Relaxed structures: WPO4F

Biaxial strain was applied to WPO4F in the (001) plane. Positive strain is tensile. Indices refer to the conventional cell of the ordered crystal (C2/c). The atoms and the rest of the lattice relaxed, so that the only stress is the imposed one.

WPO4F (C2/c), relaxed in PBEsol (VASP):
{"group": "C2/c", "cell": {"a": 7.026, "b": 8.002, "c": 7.483, "beta": 116.75}, "sites": [["F", "4e", 0, 0.1763, 0.25], ["O", "8f", 0.0456, 0.3032, 0.6075], ["O", "8f", 0.1989, 0.4746, 0.3723], ["P", "4e", 0, 0.4162, 0.75], ["W", "4d", 0.25, 0.25, 0.5]]}

WPO4F (C2/c), -1% biaxial strain in the (001) plane, relaxed in r2SCAN (VASP):
{"group": "C2/c", "cell": {"a": 6.973, "b": 7.818, "c": 7.489, "beta": 116.4}, "sites": [["F", "4e", 0, 0.1716, 0.25], ["O", "8f", 0.0357, 0.3, 0.601], ["O", "8f", 0.1992, 0.4761, 0.3648], ["P", "4e", 0, 0.4126, 0.75], ["W", "4d", 0.25, 0.25, 0.5]]}

WPO4F (C2/c), -1% biaxial strain in the (001) plane, relaxed in PBEsol (VASP):
{"group": "C2/c", "cell": {"a": 6.958, "b": 7.921, "c": 7.526, "beta": 116.68}, "sites": [["F", "4e", 0, 0.3246, 0.25], ["O", "8f", 0.0423, 0.1981, 0.6055], ["O", "8f", 0.2013, 0.0247, 0.3705], ["P", "4e", 0, 0.0849, 0.75], ["W", "4d", 0.25, 0.25, 0.5]]}

WPO4F (C2/c), +1% biaxial strain in the (001) plane, relaxed in r2SCAN (VASP):
{"group": "C2/c", "cell": {"a": 7.115, "b": 7.976, "c": 7.413, "beta": 116.62}, "sites": [["F", "4e", 0, 0.1741, 0.25], ["O", "8f", 0.0435, 0.3021, 0.6058], ["O", "8f", 0.1946, 0.476, 0.3702], ["P", "4e", 0, 0.4144, 0.75], ["W", "4d", 0.25, 0.25, 0.5]]}

WPO4F (C2/c), +1% biaxial strain in the (001) plane, relaxed in PBEsol (VASP):
{"group": "C2/c", "cell": {"a": 7.099, "b": 8.081, "c": 7.428, "beta": 116.81}, "sites": [["F", "4e", 0, 0.3229, 0.25], ["O", "8f", 0.0484, 0.1955, 0.6091], ["O", "8f", 0.1965, 0.0262, 0.3737], ["P", "4e", 0, 0.0826, 0.75], ["W", "4d", 0.25, 0.25, 0.5]]}

WPO4F (C2/c), +2% biaxial strain in the (001) plane, relaxed in r2SCAN (VASP) (doubtful):
{"group": "C2/c", "cell": {"a": 7.186, "b": 8.055, "c": 7.369, "beta": 116.73}, "sites": [["F", "4e", 0, 0.325, 0.25], ["O", "8f", 0.0469, 0.1967, 0.6079], ["O", "8f", 0.1924, 0.0244, 0.3723], ["P", "4e", 0, 0.0847, 0.75], ["W", "4d", 0.25, 0.25, 0.5]]}

WPO4F (C2/c), +2% biaxial strain in the (001) plane, relaxed in PBEsol (VASP):
{"group": "C2/c", "cell": {"a": 7.169, "b": 8.161, "c": 7.375, "beta": 116.89}, "sites": [["F", "4e", 0, 0.1775, 0.25], ["O", "8f", 0.051, 0.3059, 0.6106], ["O", "8f", 0.1943, 0.4728, 0.3748], ["P", "4e", 0, 0.4185, 0.75], ["W", "4d", 0.25, 0.25, 0.5]]}

WPO4F (C2/c), +2% biaxial strain in the (001) plane, other dimensions held, relaxed in r2SCAN (VASP):
{"group": "C2/c", "cell": {"a": 7.185, "b": 8.055, "c": 7.484, "beta": 116.98}, "sites": [["F", "4e", 0, 0.1779, 0.25], ["O", "8f", 0.0538, 0.3021, 0.6144], ["O", "8f", 0.1912, 0.4773, 0.3771], ["P", "4e", 0, 0.414, 0.75], ["W", "4d", 0.25, 0.25, 0.5]]}

WPO4F (C2/c), +2% biaxial strain in the (001) plane, other dimensions held, relaxed in PBEsol (VASP):
{"group": "C2/c", "cell": {"a": 7.169, "b": 8.161, "c": 7.511, "beta": 117.21}, "sites": [["F", "4e", 0, 0.3194, 0.25], ["O", "8f", 0.0586, 0.1952, 0.618], ["O", "8f", 0.1928, 0.0257, 0.3797], ["P", "4e", 0, 0.083, 0.75], ["W", "4d", 0.25, 0.25, 0.5]]}
